Relaxed structures: ZnGe2HfO5

In ZnGe2HfO5, every Hf atom was replaced by Si, Zr or Sn. Each began in the structure of ZnGe2HfO5, and the atoms and the lattice relaxed within its symmetry.

ZnGe2SiO5 (P3m1), unstable to distortion according to a learned potential, relaxed in rev-vdW-DF2 (VASP):
{"group": "P3m1", "cell": {"a": 2.948, "c": 15.558}, "sites": [["Ge", "1b", "1/3", "2/3", 0.9021], ["Ge", "1c", "2/3", "1/3", 0.1591], ["O", "1a", 0, 0, 0.9695], ["O", "1b", "1/3", "2/3", 0.2285], ["O", "1b", "1/3", "2/3", 0.5913], ["O", "1c", "2/3", "1/3", 0.4227], ["O", "1c", "2/3", "1/3", 0.6994], ["Si", "1a", 0, 0, 0.6433], ["Zn", "1a", 0, 0, 0.3841]]}
